Relaxed structures: In3B3P5As

In In3B3P5As, one B atom in 9 (next to 3 As and 1 P) was replaced by Si or Ga. All runs used one cell of 36 atoms, in which the atoms and the lattice relaxed.

In3B3P5As (P3m1), relaxed in HSE06:
{"group": "P3m1", "cell": {"a": 3.669, "c": 18.99}, "sites": [["As", "1b", "1/3", "2/3", 0.5476], ["B", "1b", "1/3", "2/3", 0.6581], ["B", "1b", "1/3", "2/3", 0.9885], ["B", "1c", "2/3", "1/3", 0.5124], ["In", "1b", "1/3", "2/3", 0.3466], ["In", "1c", "2/3", "1/3", 0.1535], ["In", "1c", "2/3", "1/3", 0.8224], ["P", "1b", "1/3", "2/3", 0.2163], ["P", "1b", "1/3", "2/3", 0.8853], ["P", "1c", "2/3", "1/3", 0.0204], ["P", "1c", "2/3", "1/3", 0.4094], ["P", "1c", "2/3", "1/3", 0.6894]]}

In3B3P5As (P3m1), relaxed in HISS:
{"group": "P3m1", "cell": {"a": 3.654, "c": 18.884}, "sites": [["As", "1b", "1/3", "2/3", 0.4525], ["B", "1b", "1/3", "2/3", 0.0113], ["B", "1b", "1/3", "2/3", 0.3419], ["B", "1c", "2/3", "1/3", 0.4878], ["In", "1b", "1/3", "2/3", 0.6535], ["In", "1c", "2/3", "1/3", 0.1773], ["In", "1c", "2/3", "1/3", 0.8462], ["P", "1b", "1/3", "2/3", 0.1149], ["P", "1b", "1/3", "2/3", 0.7838], ["P", "1c", "2/3", "1/3", 0.3102], ["P", "1c", "2/3", "1/3", 0.5913], ["P", "1c", "2/3", "1/3", 0.9793]]}

Si substituting for B (next to 3 As and 1 P) in In3B3P5As (P3m1), 1 in 9, relaxed in r2SCAN:
{"group": "P31m", "cell": {"a": 6.469, "c": 18.958}, "sites": [["As", "3c", 0, 0.3755, 0.4489], ["B", "2b", "1/3", "2/3", 0.4883], ["B", "3c", 0, 0.3307, 0.0127], ["B", "3c", 0, 0.3654, 0.3392], ["In", "1a", 0, 0, 0.1826], ["In", "1a", 0, 0, 0.8455], ["In", "2b", "1/3", "2/3", 0.175], ["In", "2b", "1/3", "2/3", 0.8471], ["In", "3c", 0, 0.339, 0.6546], ["P", "1a", 0, 0, 0.3167], ["P", "1a", 0, 0, 0.5969], ["P", "1a", 0, 0, 0.9793], ["P", "2b", "1/3", "2/3", 0.308], ["P", "2b", "1/3", "2/3", 0.5916], ["P", "2b", "1/3", "2/3", 0.9804], ["P", "3c", 0, 0.328, 0.1159], ["P", "3c", 0, 0.335, 0.7854], ["Si", "1a", 0, 0, 0.4785]]}

Si substituting for B (next to 3 As and 1 P) in In3B3P5As (P3m1), 1 in 9, relaxed in PBEsol:
{"group": "P31m", "cell": {"a": 6.416, "c": 18.878}, "sites": [["As", "3c", 0, 0.6219, 0.5515], ["B", "2b", "1/3", "2/3", 0.5125], ["B", "3c", 0, 0.6366, 0.6613], ["B", "3c", 0, 0.6694, 0.9875], ["In", "1a", 0, 0, 0.1537], ["In", "1a", 0, 0, 0.8152], ["In", "2b", "1/3", "2/3", 0.1519], ["In", "2b", "1/3", "2/3", 0.8242], ["In", "3c", 0, 0.6625, 0.3456], ["P", "1a", 0, 0, 0.02], ["P", "1a", 0, 0, 0.4053], ["P", "1a", 0, 0, 0.6807], ["P", "2b", "1/3", "2/3", 0.0186], ["P", "2b", "1/3", "2/3", 0.4091], ["P", "2b", "1/3", "2/3", 0.6914], ["P", "3c", 0, 0.6648, 0.2149], ["P", "3c", 0, 0.6734, 0.8841], ["Si", "1a", 0, 0, 0.5247]]}

Si substituting for B (next to 3 As and 1 P) in In3B3P5As (P3m1), 1 in 9, relaxed in r2SCAN+SOC:
{"group": "P31m", "cell": {"a": 6.468, "c": 18.953}, "sites": [["As", "3c", 0, 0.6244, 0.4489], ["B", "2b", "1/3", "2/3", 0.4883], ["B", "3c", 0, 0.6345, 0.3392], ["B", "3c", 0, 0.6693, 0.0127], ["In", "1a", 0, 0, 0.1826], ["In", "1a", 0, 0, 0.8455], ["In", "2b", "1/3", "2/3", 0.175], ["In", "2b", "1/3", "2/3", 0.8471], ["In", "3c", 0, 0.6612, 0.6546], ["P", "1a", 0, 0, 0.3167], ["P", "1a", 0, 0, 0.5968], ["P", "1a", 0, 0, 0.9792], ["P", "2b", "1/3", "2/3", 0.3079], ["P", "2b", "1/3", "2/3", 0.5917], ["P", "2b", "1/3", "2/3", 0.9803], ["P", "3c", 0, 0.665, 0.7854], ["P", "3c", 0, 0.672, 0.1159], ["Si", "1a", 0, 0, 0.4784]]}

Si substituting for B (next to 3 As and 1 P) in In3B3P5As (P3m1), 1 in 9, relaxed in HSE06:
{"group": "P31m", "cell": {"a": 6.448, "c": 18.92}, "sites": [["As", "3c", 0, 0.6244, 0.5512], ["B", "2b", "1/3", "2/3", 0.5123], ["B", "3c", 0, 0.6372, 0.6609], ["B", "3c", 0, 0.6691, 0.9875], ["In", "1a", 0, 0, 0.1543], ["In", "1a", 0, 0, 0.8173], ["In", "2b", "1/3", "2/3", 0.1526], ["In", "2b", "1/3", "2/3", 0.825], ["In", "3c", 0, 0.6608, 0.3456], ["P", "1a", 0, 0, 0.0204], ["P", "1a", 0, 0, 0.403], ["P", "1a", 0, 0, 0.683], ["P", "2b", "1/3", "2/3", 0.0192], ["P", "2b", "1/3", "2/3", 0.4087], ["P", "2b", "1/3", "2/3", 0.6919], ["P", "3c", 0, 0.6649, 0.2146], ["P", "3c", 0, 0.6721, 0.884], ["Si", "1a", 0, 0, 0.5216]]}

Si substituting for B (next to 3 As and 1 P) in In3B3P5As (P3m1), 1 in 9, relaxed in HISS:
{"group": "P31m", "cell": {"a": 6.42, "c": 18.821}, "sites": [["As", "3c", 0, 0.6256, 0.449], ["B", "2b", "1/3", "2/3", 0.4878], ["B", "3c", 0, 0.639, 0.3392], ["B", "3c", 0, 0.6691, 0.0123], ["In", "1a", 0, 0, 0.1819], ["In", "1a", 0, 0, 0.8452], ["In", "2b", "1/3", "2/3", 0.1749], ["In", "2b", "1/3", "2/3", 0.8472], ["In", "3c", 0, 0.6603, 0.6546], ["P", "1a", 0, 0, 0.3161], ["P", "1a", 0, 0, 0.598], ["P", "1a", 0, 0, 0.9791], ["P", "2b", "1/3", "2/3", 0.3078], ["P", "2b", "1/3", "2/3", 0.5918], ["P", "2b", "1/3", "2/3", 0.9804], ["P", "3c", 0, 0.6645, 0.7855], ["P", "3c", 0, 0.6715, 0.1162], ["Si", "1a", 0, 0, 0.4794]]}

Ga substituting for B (next to 3 As and 1 P) in In3B3P5As (P3m1), 1 in 9, relaxed in r2SCAN:
{"group": "P31m", "cell": {"a": 6.451, "c": 19.122}, "sites": [["As", "3c", 0, 0.3664, 0.5508], ["B", "2b", "1/3", "2/3", 0.5143], ["B", "3c", 0, 0.3319, 0.9882], ["B", "3c", 0, 0.3454, 0.6605], ["Ga", "1a", 0, 0, 0.5099], ["In", "1a", 0, 0, 0.1568], ["In", "1a", 0, 0, 0.8222], ["In", "2b", "1/3", "2/3", 0.1512], ["In", "2b", "1/3", "2/3", 0.8256], ["In", "3c", 0, 0.3494, 0.3441], ["P", "1a", 0, 0, 0.0223], ["P", "1a", 0, 0, 0.3902], ["P", "1a", 0, 0, 0.6896], ["P", "2b", "1/3", "2/3", 0.0197], ["P", "2b", "1/3", "2/3", 0.4109], ["P", "2b", "1/3", "2/3", 0.6934], ["P", "3c", 0, 0.3306, 0.8856], ["P", "3c", 0, 0.3399, 0.2139]]}

Ga substituting for B (next to 3 As and 1 P) in In3B3P5As (P3m1), 1 in 9, relaxed in PBEsol:
{"group": "P31m", "cell": {"a": 6.393, "c": 19.058}, "sites": [["As", "3c", 0, 0.3685, 0.5516], ["B", "2b", "1/3", "2/3", 0.5154], ["B", "3c", 0, 0.3318, 0.9883], ["B", "3c", 0, 0.3462, 0.6614], ["Ga", "1a", 0, 0, 0.5111], ["In", "1a", 0, 0, 0.1559], ["In", "1a", 0, 0, 0.8206], ["In", "2b", "1/3", "2/3", 0.1498], ["In", "2b", "1/3", "2/3", 0.8247], ["In", "3c", 0, 0.3507, 0.344], ["P", "1a", 0, 0, 0.0215], ["P", "1a", 0, 0, 0.3907], ["P", "1a", 0, 0, 0.6882], ["P", "2b", "1/3", "2/3", 0.0185], ["P", "2b", "1/3", "2/3", 0.4122], ["P", "2b", "1/3", "2/3", 0.6928], ["P", "3c", 0, 0.3299, 0.8858], ["P", "3c", 0, 0.3406, 0.214]]}

Ga substituting for B (next to 3 As and 1 P) in In3B3P5As (P3m1), 1 in 9, relaxed in r2SCAN+SOC:
{"group": "P31m", "cell": {"a": 6.451, "c": 19.112}, "sites": [["As", "3c", 0, 0.6335, 0.5508], ["B", "2b", "1/3", "2/3", 0.5143], ["B", "3c", 0, 0.6546, 0.6606], ["B", "3c", 0, 0.6681, 0.9882], ["Ga", "1a", 0, 0, 0.5099], ["In", "1a", 0, 0, 0.1567], ["In", "1a", 0, 0, 0.8222], ["In", "2b", "1/3", "2/3", 0.1513], ["In", "2b", "1/3", "2/3", 0.8256], ["In", "3c", 0, 0.6506, 0.344], ["P", "1a", 0, 0, 0.0222], ["P", "1a", 0, 0, 0.3901], ["P", "1a", 0, 0, 0.6896], ["P", "2b", "1/3", "2/3", 0.0197], ["P", "2b", "1/3", "2/3", 0.4109], ["P", "2b", "1/3", "2/3", 0.6934], ["P", "3c", 0, 0.6603, 0.2138], ["P", "3c", 0, 0.6694, 0.8856]]}

Ga substituting for B (next to 3 As and 1 P) in In3B3P5As (P3m1), 1 in 9, relaxed in HSE06:
{"group": "P31m", "cell": {"a": 6.432, "c": 19.083}, "sites": [["As", "3c", 0, 0.6328, 0.4492], ["B", "2b", "1/3", "2/3", 0.4852], ["B", "3c", 0, 0.6554, 0.3394], ["B", "3c", 0, 0.6682, 0.0116], ["Ga", "1a", 0, 0, 0.4905], ["In", "1a", 0, 0, 0.1777], ["In", "1a", 0, 0, 0.8431], ["In", "2b", "1/3", "2/3", 0.1743], ["In", "2b", "1/3", "2/3", 0.849], ["In", "3c", 0, 0.6498, 0.6558], ["P", "1a", 0, 0, 0.3106], ["P", "1a", 0, 0, 0.6105], ["P", "1a", 0, 0, 0.978], ["P", "2b", "1/3", "2/3", 0.3067], ["P", "2b", "1/3", "2/3", 0.5888], ["P", "2b", "1/3", "2/3", 0.9807], ["P", "3c", 0, 0.6597, 0.7862], ["P", "3c", 0, 0.6695, 0.1144]]}

Ga substituting for B (next to 3 As and 1 P) in In3B3P5As (P3m1), 1 in 9, relaxed in HISS:
{"group": "P31m", "cell": {"a": 6.404, "c": 18.977}, "sites": [["As", "3c", 0, 0.6337, 0.4494], ["B", "2b", "1/3", "2/3", 0.4855], ["B", "3c", 0, 0.6559, 0.3394], ["B", "3c", 0, 0.6682, 0.0114], ["Ga", "1a", 0, 0, 0.4906], ["In", "1a", 0, 0, 0.1773], ["In", "1a", 0, 0, 0.843], ["In", "2b", "1/3", "2/3", 0.1742], ["In", "2b", "1/3", "2/3", 0.8486], ["In", "3c", 0, 0.6506, 0.656], ["P", "1a", 0, 0, 0.3101], ["P", "1a", 0, 0, 0.6105], ["P", "1a", 0, 0, 0.9777], ["P", "2b", "1/3", "2/3", 0.3064], ["P", "2b", "1/3", "2/3", 0.5895], ["P", "2b", "1/3", "2/3", 0.9803], ["P", "3c", 0, 0.6601, 0.7864], ["P", "3c", 0, 0.6692, 0.1147]]}
